Relaxed structures: Ge3Si3N8

In Ge3Si3N8, one Si atom in 6 was replaced by Al or In. All runs used one cell of 28 atoms, in which the atoms and the lattice relaxed.

Ge3Si3N8 (P-6), relaxed in PBEsol (VASP):
{"group": "P-6", "cell": {"a": 7.833, "c": 2.994}, "sites": [["Ge", "3k", 0.1028, 0.2672, 0.5], ["N", "1b", 0, 0, 0.5], ["N", "1e", "2/3", "1/3", 0], ["N", "3j", 0.0353, 0.3525, 0], ["N", "3k", 0.3719, 0.3599, 0.5], ["Si", "3j", 0.5072, 0.4272, 0]]}

Al substituting for Si in Ge3Si3N8 (P-6), 1 in 6, spin-polarized, relaxed in PBEsol (VASP):
28
Lattice="0 0 6.0114 7.9123 -0.002 0 3.9544 6.8068 0" pbc="T T T"
Si 5.368 1.205 0
Al 2.328 1.646 0
N 6.847 2.122 0
N 4.054 2.308 0
Si 4.22 4.014 0
N 10.541 4.754 0
N 6.415 6.62 0
N 5.352 0.268 1.502
Ge 7.685 2.681 1.523
N 4.986 4.483 1.516
N 7.909 4.524 1.521
Ge 9.616 5.238 1.504
Ge 6.435 5.645 1.503
N 1.483 2.093 1.574
Si 5.311 1.19 3.006
Si 2.287 1.619 3.006
N 6.728 2.192 3.006
N 3.93 2.265 3.006
Si 4.193 3.998 3.006
N 10.55 4.786 3.006
N 6.431 6.683 3.006
N 1.483 2.093 4.438
N 5.352 0.268 4.51
Ge 7.685 2.681 4.488
N 4.986 4.483 4.496
N 7.909 4.524 4.491
Ge 9.616 5.238 4.508
Ge 6.435 5.645 4.509

In substituting for Si in Ge3Si3N8 (P-6), 1 in 6, spin-polarized, relaxed in PBEsol (VASP):
28
Lattice="0 0 6.0828 8.0168 -0.0068 0 4.0026 6.8454 0" pbc="T T T"
Si 5.521 1.202 0
In 2.384 1.713 0
N 7.021 2.081 0
N 4.308 2.399 0
Si 4.304 4.106 0
N 10.667 4.753 0
N 6.54 6.511 0
N 5.436 0.268 1.518
Ge 9.732 5.259 1.525
Ge 6.529 5.634 1.547
Ge 7.742 2.698 1.569
N 8.015 4.533 1.559
N 5.019 4.55 1.558
N 1.407 2.113 1.715
Si 5.345 1.198 3.041
Si 2.301 1.599 3.041
N 3.942 2.272 3.041
N 6.729 2.255 3.041
Si 4.214 4.023 3.041
N 10.671 4.814 3.041
N 6.562 6.705 3.041
N 1.407 2.113 4.368
Ge 7.742 2.698 4.514
N 8.015 4.533 4.524
N 5.019 4.55 4.525
Ge 6.529 5.634 4.536
N 5.436 0.268 4.565
Ge 9.732 5.259 4.557
